Relaxed structures: BeCd4SSe4

Films of BeCd4SSe4 with (11-20) faces were cut to different thicknesses. Each has the bulk's composition, and bare surfaces. Indices refer to the conventional cell of the ordered crystal (R3m). The in-plane lattice was held at the bulk's, and all atoms relaxed.

BeCd4SSe4 (R3m), relaxed in PBEsol:
{"group": "R3m", "cell": {"a": 4.12, "c": 51.277}, "sites": [["Be", "3a", 0, 0, 0.7995], ["Cd", "3a", 0, 0, 0.0044], ["Cd", "3a", 0, 0, 0.1956], ["Cd", "3a", 0, 0, 0.4034], ["Cd", "3a", 0, 0, 0.6], ["S", "3a", 0, 0, 0.0532], ["Se", "3a", 0, 0, 0.2463], ["Se", "3a", 0, 0, 0.4547], ["Se", "3a", 0, 0, 0.6507], ["Se", "3a", 0, 0, 0.8422]]}

The (11-20) surface of BeCd4SSe4 (R3m), 4.1 Å film, relaxed in HSE06:
20
Lattice="17.4047 -0.0029 0 -0.9934 7.1376 0 0 0 15.0601" pbc="T T F"
Se 16.189 1.343 6.16
Se 8.858 2.338 6.25
Se 12.063 5.418 6.16
S 1.895 4.317 6.387
Se 5.302 7.013 6.894
Cd 13.906 0.545 7.128
Cd 9.767 4.615 7.08
Be 6.969 1.936 7.197
Cd -0.336 3.564 7.189
Cd 2.843 6.37 7.385
Cd 3.34 2.801 7.675
Cd 13.409 4.114 7.932
Be 6.473 5.504 7.863
Cd -0.832 7.133 7.871
Cd 10.264 1.046 7.98
Se 5.799 3.445 8.166
S 2.392 0.748 8.673
Se 8.361 5.907 8.811
Se 12.56 1.849 8.9
Se 15.692 4.911 8.9

The (11-20) surface of BeCd4SSe4 (R3m), 4.1 Å film, relaxed in PBEsol:
20
Lattice="17.2567 0.0004 0 -0.9836 7.0671 0 0 0 15.0601" pbc="T T F"
Se 16.049 1.332 6.153
Se 8.782 2.335 6.236
Se 11.959 5.38 6.151
S 1.881 4.254 6.372
Se 5.253 6.939 6.846
Cd 9.695 4.581 7.112
Cd 13.794 0.545 7.158
Be 6.905 1.919 7.205
Cd -0.329 3.524 7.21
Cd 2.817 6.295 7.38
Cd 3.308 2.761 7.68
Cd 10.187 1.047 7.948
Cd 13.302 4.079 7.902
Be 6.414 5.453 7.855
Cd -0.82 7.057 7.85
Se 5.745 3.406 8.214
S 2.373 0.721 8.688
Se 8.29 5.869 8.824
Se 12.451 1.846 8.909
Se 15.557 4.866 8.907

The (11-20) surface of BeCd4SSe4 (R3m), 4.1 Å film, relaxed in r2SCAN:
20
Lattice="17.4145 0.0022 0 -0.9919 7.1265 0 0 0 15.0601" pbc="T T F"
Se 16.19 1.354 6.151
Se 8.869 2.334 6.244
Se 12.072 5.416 6.151
S 1.883 4.324 6.382
Se 5.301 7.001 6.899
Cd 13.922 0.542 7.146
Cd 9.792 4.598 7.099
Be 6.977 1.931 7.196
Cd -0.336 3.556 7.209
Cd 2.841 6.368 7.4
Cd 3.337 2.805 7.661
Cd 13.426 4.105 7.914
Be 6.481 5.495 7.864
Cd -0.832 7.12 7.851
Cd 10.288 1.035 7.961
Se 5.797 3.438 8.161
S 2.379 0.761 8.678
Se 8.373 5.897 8.816
Se 12.568 1.852 8.909
Se 15.694 4.917 8.91

The (11-20) surface of BeCd4SSe4 (R3m), 6.2 Å film, relaxed in HSE06:
30
Lattice="17.4047 -0.0029 0 -0.9934 7.1376 0 0 0 17.1201" pbc="T T F"
Se 16.416 1.07 6.208
Se 12.145 5.296 6.206
Se 8.773 2.384 6.273
S 2.202 3.99 6.409
Cd 13.943 0.559 6.749
Cd 9.668 4.76 6.724
Se 5.382 6.976 6.658
Cd -0.178 3.457 6.787
Cd 2.888 6.295 6.916
Be 6.841 1.944 7.125
Cd 17.326 0.193 8.56
S 2.495 0.486 8.56
Cd 9.873 1.558 8.56
Se 12.539 1.846 8.56
Cd 3.18 2.953 8.56
Se 5.845 3.265 8.56
Cd 13.067 4.453 8.56
Se 15.767 4.733 8.56
Se 8.359 6.105 8.56
Be 6.157 6.184 8.56
Be 6.841 1.944 9.995
Cd 2.888 6.295 10.205
Cd -0.178 3.457 10.333
Cd 13.943 0.559 10.372
Cd 9.668 4.76 10.396
Se 5.382 6.976 10.462
S 2.202 3.99 10.711
Se 8.773 2.384 10.847
Se 16.416 1.07 10.912
Se 12.145 5.296 10.914

The (11-20) surface of BeCd4SSe4 (R3m), 6.2 Å film, relaxed in PBEsol:
30
Lattice="17.2567 0.0004 0 -0.9836 7.0671 0 0 0 17.1201" pbc="T T F"
Se 16.274 1.067 6.213
Se 12.078 5.233 6.203
Se 8.699 2.351 6.272
S 2.18 3.961 6.401
Se 5.345 6.897 6.684
Cd 13.831 0.549 6.812
Cd -0.173 3.424 6.841
Cd 9.637 4.687 6.78
Cd 2.871 6.24 6.967
Be 6.782 1.937 7.156
Cd 17.166 0.238 8.56
S 2.458 0.522 8.56
Cd 9.75 1.541 8.56
Se 12.399 1.845 8.56
Cd 3.112 2.973 8.56
Se 5.77 3.32 8.56
Cd 12.952 4.432 8.56
Se 15.62 4.723 8.56
Be 6.086 5.931 8.56
Se 8.298 6.029 8.56
Be 6.782 1.937 9.965
Cd 2.871 6.24 10.153
Cd 13.831 0.549 10.308
Cd -0.173 3.424 10.279
Cd 9.637 4.687 10.34
Se 5.345 6.897 10.436
S 2.18 3.961 10.719
Se 8.699 2.351 10.848
Se 16.274 1.067 10.907
Se 12.078 5.233 10.918

The (11-20) surface of BeCd4SSe4 (R3m), 6.2 Å film, relaxed in r2SCAN:
30
Lattice="17.4145 0.0022 0 -0.9919 7.1265 0 0 0 17.1201" pbc="T T F"
Se 16.424 1.074 6.203
Se 12.161 5.29 6.199
Se 8.78 2.384 6.267
S 2.206 3.98 6.403
Cd 9.693 4.749 6.746
Se 5.381 6.959 6.657
Cd 13.96 0.559 6.772
Cd -0.169 3.446 6.813
Cd 2.891 6.282 6.939
Be 6.844 1.943 7.116
Cd 17.321 0.211 8.56
S 2.479 0.495 8.56
Cd 9.874 1.573 8.56
Se 12.537 1.856 8.56
Cd 3.18 2.958 8.56
Se 5.846 3.267 8.56
Cd 13.069 4.465 8.56
Se 15.766 4.737 8.56
Se 8.37 6.105 8.56
Be 6.159 6.152 8.56
Be 6.844 1.943 10.004
Cd 2.891 6.282 10.181
Cd 13.96 0.559 10.348
Cd -0.169 3.446 10.307
Cd 9.693 4.749 10.374
Se 5.381 6.959 10.463
S 2.206 3.98 10.717
Se 16.424 1.074 10.918
Se 8.78 2.384 10.854
Se 12.161 5.29 10.921

The (11-20) surface of BeCd4SSe4 (R3m), 8.2 Å film, relaxed in HSE06:
40
Lattice="17.4047 -0.0029 0 -0.9934 7.1376 0 0 0 19.1802" pbc="T T F"
Se 16.439 1.087 6.092
Se 12.099 5.309 6.089
Se 8.706 2.401 6.202
S 2.195 4.026 6.356
Cd 14.016 0.499 6.786
Cd 9.675 4.719 6.815
Cd -0.153 3.428 6.86
Se 5.397 6.956 6.851
Cd 2.922 6.251 7.127
Be 6.879 1.933 7.254
Cd 0.014 0.147 8.342
Cd 9.993 1.442 8.275
Cd 13.15 4.366 8.299
Cd 3.196 2.927 8.391
Se 12.612 1.789 8.565
Se 5.847 3.306 8.625
Se 15.793 4.721 8.582
Be 6.188 5.944 8.647
S 2.536 0.484 8.688
Se 8.402 6.044 8.66
Be 6.685 2.375 10.533
Se 8.899 2.475 10.52
S 2.04 4.053 10.492
Se 16.29 1.152 10.598
Se 12.115 5.358 10.615
Se 5.35 6.874 10.556
Cd -0.482 3.716 10.838
Cd 2.699 6.496 10.789
Cd 13.647 0.797 10.881
Cd 9.496 5.011 10.905
Be 6.383 5.502 11.927
Cd 3.418 2.683 12.053
Se 5.894 3.387 12.329
Cd -0.649 6.997 12.321
Cd 10.171 1.15 12.365
Cd 13.519 4.068 12.394
S 2.692 0.457 12.825
Se 8.21 5.97 12.979
Se 12.596 1.74 13.091
Se 15.942 4.656 13.088

The (11-20) surface of BeCd4SSe4 (R3m), 8.2 Å film, relaxed in PBEsol:
40
Lattice="17.2567 0.0004 0 -0.9836 7.0671 0 0 0 19.1802" pbc="T T F"
Se 16.3 1.084 6.102
Se 12.013 5.254 6.095
Se 8.641 2.372 6.204
S 2.169 3.993 6.366
Cd 13.916 0.481 6.86
Cd -0.145 3.384 6.937
Cd 9.631 4.65 6.881
Se 5.353 6.879 6.867
Cd 2.898 6.183 7.197
Be 6.826 1.922 7.282
Cd 0.009 0.166 8.341
Cd 9.901 1.432 8.278
Cd 13.034 4.337 8.303
Cd 3.158 2.926 8.398
Se 12.497 1.78 8.588
Se 5.787 3.307 8.639
Se 15.649 4.696 8.612
Be 6.121 5.808 8.646
S 2.503 0.506 8.711
Se 8.333 5.981 8.676
Be 6.613 2.275 10.534
Se 8.824 2.447 10.504
S 2.011 4.04 10.469
Se 5.296 6.841 10.541
Se 16.14 1.162 10.568
Se 12.005 5.314 10.592
Cd -0.482 3.7 10.839
Cd 2.667 6.46 10.782
Cd 13.526 0.804 10.877
Cd 9.409 4.965 10.902
Be 6.335 5.456 11.898
Cd 3.39 2.649 11.983
Cd -0.637 6.917 12.243
Cd 10.123 1.117 12.299
Se 5.845 3.346 12.313
Cd 13.424 4.014 12.321
S 2.661 0.46 12.814
Se 8.149 5.905 12.976
Se 12.505 1.72 13.086
Se 15.808 4.617 13.078

The (11-20) surface of BeCd4SSe4 (R3m), 8.2 Å film, relaxed in r2SCAN:
40
Lattice="17.4145 0.0022 0 -0.9919 7.1265 0 0 0 19.1802" pbc="T T F"
Se 16.449 1.093 6.087
Se 12.109 5.305 6.082
Se 8.715 2.401 6.192
S 2.193 4.02 6.349
Cd 14.04 0.492 6.819
Cd 9.699 4.704 6.845
Se 5.392 6.939 6.85
Cd -0.144 3.414 6.898
Be 6.883 1.929 7.241
Cd 2.921 6.231 7.166
Cd 0.009 0.157 8.339
Cd 10.003 1.448 8.265
Cd 13.154 4.371 8.294
Cd 3.201 2.93 8.385
Se 12.617 1.794 8.573
Se 5.849 3.302 8.617
Se 15.793 4.726 8.593
Be 6.193 5.932 8.646
S 2.527 0.494 8.707
Se 8.412 6.041 8.67
Be 6.689 2.368 10.535
Se 8.908 2.478 10.51
S 2.031 4.057 10.474
Se 16.289 1.163 10.587
Se 12.121 5.357 10.607
Se 5.353 6.866 10.563
Cd -0.487 3.72 10.842
Cd 2.706 6.493 10.795
Cd 13.65 0.808 10.887
Cd 9.507 5.012 10.915
Be 6.387 5.492 11.939
Cd 3.416 2.668 12.014
Cd 10.195 1.141 12.336
Se 5.888 3.376 12.33
Cd -0.64 6.977 12.282
Cd 13.545 4.055 12.361
S 2.689 0.456 12.831
Se 8.219 5.964 12.988
Se 12.605 1.742 13.098
Se 15.953 4.656 13.093
